Relaxed structures: Ti2Sn2S7Se

A uniaxial stress strained a sheet of Ti2Sn2S7Se along a shortest lattice vector. Positive strain is tensile. The atoms and the rest of the lattice relaxed, so that the only stress is the imposed one.

A sheet of Ti2Sn2S7Se, relaxed in PBEsol (GPAW):
12
Lattice="6.2653 0 0 0 6.9739 0 0 0 15.9828" pbc="T T F"
S 5.206 0 6.476
S 1.985 1.76 6.514
S 5.227 3.487 6.508
S 1.985 5.214 6.514
Ti 6.2 1.713 7.788
Ti 6.2 5.261 7.788
Sn 3.026 0 8.029
Sn 3.057 3.487 8.062
S 0.847 0 9.323
S 4.29 1.721 9.382
S 4.29 5.253 9.382
Se 0.836 3.487 9.507

A sheet of Ti2Sn2S7Se, +0.8% uniaxial strain along a shortest lattice vector, relaxed in PBEsol (GPAW):
12
Lattice="6.3172 0 0 0 6.9534 0 0 0 15.9828" pbc="T T F"
S 5.247 0 6.479
S 1.996 1.755 6.52
S 5.268 3.477 6.51
S 1.996 5.199 6.52
Ti 6.25 1.708 7.786
Ti 6.25 5.245 7.786
Sn 3.048 0 8.031
Sn 3.08 3.477 8.064
S 0.858 0 9.321
S 4.332 1.716 9.376
S 4.332 5.238 9.376
Se 0.848 3.477 9.505

A sheet of Ti2Sn2S7Se, +1.6% uniaxial strain along a shortest lattice vector, relaxed in PBEsol (GPAW):
12
Lattice="6.3673 0 0 0 6.9272 0 0 0 15.9828" pbc="T T F"
S 5.286 0 6.479
S 2.005 1.749 6.526
S 5.305 3.464 6.51
S 2.005 5.178 6.526
Ti 6.297 1.702 7.782
Ti 6.297 5.225 7.782
Sn 3.07 0 8.034
Sn 3.104 3.464 8.067
S 0.869 0 9.321
S 4.378 1.71 9.372
S 4.378 5.218 9.372
Se 0.86 3.464 9.503

A sheet of Ti2Sn2S7Se, +3.2% uniaxial strain along a shortest lattice vector, relaxed in PBEsol (GPAW):
12
Lattice="6.4676 0 0 0 6.8995 0 0 0 15.9828" pbc="T T F"
S 5.372 0 6.487
S 2.029 1.742 6.536
S 5.393 3.45 6.516
S 2.029 5.157 6.536
Ti 6.396 1.696 7.78
Ti 6.396 5.203 7.78
Sn 3.111 0 8.036
Sn 3.144 3.45 8.072
S 0.889 0 9.317
S 4.451 1.704 9.357
S 4.451 5.196 9.357
Se 0.88 3.45 9.5

A sheet of Ti2Sn2S7Se, +3.2% uniaxial strain along a shortest lattice vector, other dimensions held, relaxed in PBEsol (GPAW):
12
Lattice="6.4676 0 0 0 6.9709 0 0 0 15.9828" pbc="T T F"
S 5.38 0 6.496
S 2.04 1.761 6.542
S 5.407 3.485 6.526
S 2.04 5.21 6.542
Ti 6.399 1.713 7.777
Ti 6.399 5.258 7.777
Sn 3.108 0 8.039
Sn 3.137 3.485 8.079
S 0.882 0 9.306
S 4.439 1.721 9.348
S 4.439 5.25 9.348
Se 0.871 3.485 9.494
